Relaxed structures: Ge3SiO8

One point defect at a time was put into Ge3SiO8: Si-on-Ge antisite (site 1 of 2); Ge vacancy (site 2 of 2); O interstitial. The perfect cell has 24 atoms. Its lattice was held, and the atoms relaxed.

Ge3SiO8 (C2), relaxed in r2SCAN (VASP):
{"group": "C2", "cell": {"a": 7.045, "b": 7.04, "c": 7.025, "beta": 90.01}, "sites": [["Ge", "2a", 0, 0.1788, 0], ["Ge", "4c", 0.1782, 0.5011, 0.7453], ["O", "4c", 0.0279, 0.3086, 0.7897], ["O", "4c", 0.0386, 0.6968, 0.6891], ["O", "4c", 0.1815, 0.9572, 0.4534], ["O", "4c", 0.1983, 0.0352, 0.0415], ["Si", "2b", 0, 0.8234, 0.5]]}

Ge3SiO8 (C2), relaxed in PBEsol+D3(BJ) (SIESTA):
{"group": "C2", "cell": {"a": 6.78, "b": 6.757, "c": 6.851, "beta": 90.19}, "sites": [["Ge", "2a", 0, 0.8358, 0], ["Ge", "4c", 0.164, 0.4984, 0.2563], ["O", "4c", 0.0078, 0.7073, 0.226], ["O", "4c", 0.0138, 0.2886, 0.2966], ["O", "4c", 0.1964, 0.0203, 0.5267], ["O", "4c", 0.2127, 0.9873, 0.9715], ["Si", "2b", 0, 0.1604, 0.5]]}

A neutral Si-on-Ge antisite (site 1 of 2) in Ge3SiO8 (C2), 24-atom cell, relaxed in r2SCAN (VASP):
24
Lattice="0 0 -7.0405 0.0065 -7.0447 0 -7.0213 -3.5276 -3.5202" pbc="T T T"
O -6.702 -9.248 -10.348
O -4.84 -7.41 -9.118
O -5.535 -3.822 -8.443
Si -3.495 -7.085 -8.269
O -3.042 -8.356 -7.38
O -3.862 -5.85 -7.284
Ge -5.235 -4.813 -7.033
Si -1.786 -2.264 -7.041
O -0.415 -1.436 -6.767
O -6.752 -5.629 -6.738
O -2.203 -3.161 -5.761
Ge -0.009 -0.049 -5.794
O -4.826 -3.77 -5.704
O -5.563 -7.216 -4.805
O -1.444 -6.827 -4.849
Si -3.489 -3.481 -4.831
O -3.146 -4.754 -3.893
O -3.812 -2.214 -3.874
Ge -5.227 -8.33 -3.502
Ge -1.779 -5.755 -3.519
O -0.298 -4.881 -3.216
O -2.217 -6.723 -2.151
Ge -0.019 -3.491 -2.197
O -1.463 -3.252 -1.251

A neutral Si-on-Ge antisite (site 1 of 2) in Ge3SiO8 (C2), 24-atom cell, relaxed in PBE (Quantum ESPRESSO):
24
Lattice="0 0 -7.1894 0.0121 -7.1972 0 -7.1947 -3.5986 -3.5947" pbc="T T T"
O -6.845 -9.475 -10.515
O -4.925 -7.627 -9.339
O -5.691 -3.954 -8.595
Si -3.578 -7.235 -8.499
O -3.069 -8.493 -7.595
O -3.986 -6.015 -7.484
Ge -5.364 -4.97 -7.183
Si -1.828 -2.255 -7.192
O -0.45 -1.435 -6.857
O -6.894 -5.774 -6.827
O -4.917 -3.901 -5.861
O -2.295 -3.165 -5.921
Ge -0.01 -0.052 -5.858
Si -3.577 -3.553 -4.99
O -5.718 -7.411 -4.866
O -1.449 -6.935 -4.91
O -3.185 -4.82 -4.038
O -3.942 -2.295 -4.01
Ge -5.353 -8.563 -3.575
Ge -1.816 -5.821 -3.595
O -0.322 -4.96 -3.227
O -2.305 -6.806 -2.233
Ge -0.014 -3.566 -2.184
O -1.47 -3.271 -1.242

A neutral Si-on-Ge antisite (site 1 of 2) in Ge3SiO8 (C2), 24-atom cell, relaxed in PBEsol+D3(BJ) (SIESTA):
24
Lattice="0 0 -6.7574 -0.0057 -6.78 0 -6.8535 -3.4071 -3.3787" pbc="T T T"
O -4.822 -6.962 -8.661
O -5.309 -3.53 -8.199
Si -3.409 -6.822 -7.832
O -3.104 -8.153 -6.926
O -3.634 -5.52 -6.854
Ge -5.1 -4.541 -6.752
Si -1.755 -2.294 -6.753
O -6.683 -5.334 -6.624
O -0.325 -1.487 -6.638
Ge -0.021 -0.044 -5.655
O -4.809 -3.474 -5.373
O -2.05 -3.224 -5.432
O -1.556 -6.704 -4.772
O -5.334 -6.826 -4.725
Si -3.408 -3.362 -4.522
O -3.222 -4.678 -3.56
O -3.586 -2.039 -3.564
Ge -5.103 -7.934 -3.355
Ge -1.757 -5.639 -3.374
O -6.648 -8.81 -3.322
O -0.209 -4.783 -3.264
Ge -0.027 -3.362 -2.213
O -2.039 -6.649 -1.96
O -1.544 -3.276 -1.303

A neutral Ge vacancy (site 2 of 2) in Ge3SiO8 (C2), 24-atom cell, relaxed in r2SCAN (VASP):
{"group": "C2", "cell": {"a": 15.715, "b": 7.04, "c": 7.045, "beta": 116.62}, "sites": [["Ge", "2a", 0, 0.2684, 0], ["Ge", "4c", 0.1139, 0.988, 0.8046], ["Ge", "4c", 0.1178, 0.519, 0.4164], ["O", "4c", 0.0004, 0.5416, 0.6054], ["O", "4c", 0.0379, 0.1467, 0.8377], ["O", "4c", 0.0518, 0.9095, 0.5337], ["O", "4c", 0.0967, 0.3988, 0.181], ["O", "4c", 0.1453, 0.8182, 0.0037], ["O", "4c", 0.1834, 0.712, 0.3941], ["O", "4c", 0.1902, 0.4174, 0.6612], ["O", "4c", 0.2194, 0.0676, 0.8092], ["Si", "4c", 0.2296, 0.7531, 0.2316]]}

A neutral Ge vacancy (site 2 of 2) in Ge3SiO8 (C2), 24-atom cell, relaxed in PBE (Quantum ESPRESSO):
{"group": "C2", "cell": {"a": 16.089, "b": 7.189, "c": 7.197, "beta": 116.48}, "sites": [["Ge", "2a", 0, 0.2635, 0], ["Ge", "4c", 0.1148, 0.9915, 0.8054], ["Ge", "4c", 0.1172, 0.5143, 0.4117], ["O", "4c", 0.0006, 0.5375, 0.3968], ["O", "4c", 0.0381, 0.1441, 0.8396], ["O", "4c", 0.0511, 0.9161, 0.535], ["O", "4c", 0.0955, 0.3924, 0.1796], ["O", "4c", 0.1501, 0.8226, 0.0034], ["O", "4c", 0.1786, 0.7083, 0.3808], ["O", "4c", 0.1931, 0.419, 0.6537], ["O", "4c", 0.2177, 0.0734, 0.8046], ["Si", "4c", 0.2296, 0.7552, 0.2318]]}

A neutral Ge vacancy (site 2 of 2) in Ge3SiO8 (C2), 24-atom cell, relaxed in PBEsol+D3(BJ) (SIESTA):
{"group": "C2", "cell": {"a": 15.267, "b": 6.757, "c": 6.78, "beta": 116.17}, "sites": [["Ge", "2a", 0, 0.7152, 0], ["Ge", "4c", 0.1113, 0.01, 0.412], ["Ge", "4c", 0.1227, 0.478, 0.8148], ["O", "4c", 0.0021, 0.4594, 0.3936], ["O", "4c", 0.0232, 0.839, 0.2462], ["O", "4c", 0.0528, 0.1042, 0.575], ["O", "4c", 0.1061, 0.5809, 0.0389], ["O", "4c", 0.1273, 0.1805, 0.2338], ["O", "4c", 0.1823, 0.5922, 0.6744], ["O", "4c", 0.2052, 0.2875, 0.9692], ["O", "4c", 0.2301, 0.9493, 0.6079], ["Si", "4c", 0.229, 0.2551, 0.2299]]}

A neutral O interstitial in Ge3SiO8 (C2), 24-atom cell, relaxed in r2SCAN (VASP):
25
Lattice="0 0 -7.0405 0.0065 -7.0447 0 -7.0213 -3.5276 -3.5202" pbc="T T T"
O -4.7 -7.378 -9.276
O -5.571 -3.624 -8.377
Si -3.473 -7.061 -8.249
O -3.152 -8.355 -7.318
O -3.911 -5.805 -7.338
Ge -5.216 -4.706 -7.044
Ge -1.735 -2.288 -7.045
O -6.733 -5.554 -6.836
O -0.297 -1.374 -6.68
O -0.255 -5.498 -6.463
Ge -6.918 -6.965 -5.822
O -2.076 -3.414 -5.769
O -4.731 -3.779 -5.66
Ge -0.128 -7.054 -5.605
O -5.389 -6.993 -4.95
Si -3.373 -3.525 -4.811
O -1.539 -6.947 -4.586
O -3.52 -2.093 -4.054
O -6.235 -9.39 -3.943
Ge -4.928 -8.186 -3.752
O -3.103 -4.712 -3.737
Ge -1.731 -5.722 -3.357
O -0.202 -4.87 -3.263
O -2.089 -6.662 -1.946
O -1.379 -3.268 -1.4

A neutral O interstitial in Ge3SiO8 (C2), 24-atom cell, relaxed in PBE (Quantum ESPRESSO):
25
Lattice="0 0 -7.1894 0.0121 -7.1972 0 -7.1947 -3.5986 -3.5947" pbc="T T T"
O -4.76 -7.572 -9.518
Si -3.546 -7.197 -8.475
O -5.734 -3.744 -8.498
O -3.183 -8.489 -7.531
O -4.051 -5.979 -7.521
Ge -5.352 -4.865 -7.181
Ge -1.78 -2.292 -7.201
O -6.893 -5.693 -6.939
O -0.326 -1.422 -6.723
O -0.19 -5.684 -6.566
O -2.175 -3.485 -5.975
Ge -7.092 -7.106 -5.897
O -4.844 -3.931 -5.786
Ge -0.134 -7.23 -5.649
O -5.551 -7.161 -5.016
Si -3.461 -3.593 -4.982
O -1.569 -7.042 -4.646
O -3.622 -2.121 -4.271
O -6.334 -9.64 -3.969
O -3.143 -4.74 -3.855
Ge -5.038 -8.395 -3.849
Ge -1.778 -5.773 -3.434
O -0.218 -4.948 -3.283
O -2.167 -6.708 -2.004
O -1.402 -3.279 -1.42
